Relaxed structures: Ga2PAs

The P and As atoms of Ga2PAs were arranged in different patterns on the sites that they share. All patterns used one cell of 16 atoms with 8 of these sites, and the atoms and the lattice relaxed.

Ga2PAs (Ima2), relaxed in PBEsol:
{"group": "Ima2", "cell": {"a": 7.845, "b": 7.847, "c": 11.094}, "sites": [["As", "4a", 0, 0, 0.4998], ["As", "4b", 0.25, 0.2497, 0.25], ["Ga", "4b", 0.25, 0.5042, 0.6225], ["Ga", "4b", 0.25, 0.5047, 0.1276], ["Ga", "8c", 0.0044, 0.7449, 0.375], ["P", "4a", 0, 0, 0.0001], ["P", "4b", 0.25, 0.7497, 0.75]]}

Ga2PAs (F-43m), relaxed in PBEsol:
{"group": "F-43m", "cell": {"a": 11.096}, "sites": [["As", "16e", 0.1253, 0.1253, 0.8747], ["Ga", "4a", 0, 0, 0], ["Ga", "4b", 0, 0, 0.5], ["Ga", "24g", 0.0051, 0.25, 0.25], ["P", "16e", 0.125, 0.125, 0.375]]}
